Relaxed structures: NiAgCu2

In NiAgCu2, every Ni atom was replaced by Al, Co or Ir. Each began in the structure of NiAgCu2, and the atoms and the lattice relaxed within its symmetry.

IrAgCu2 (P2/m), held on the lattice of NiAgCu2, relaxed in PBE (VASP):
{"group": "P2/m", "cell": {"a": 4.526, "b": 2.701, "c": 4.548, "beta": 108.47}, "sites": [["Ag", "1f", 0, 0.5, 0.5], ["Cu", "1e", 0.5, 0.5, 0], ["Cu", "1g", 0.5, 0, 0.5], ["Ir", "1a", 0, 0, 0]]}
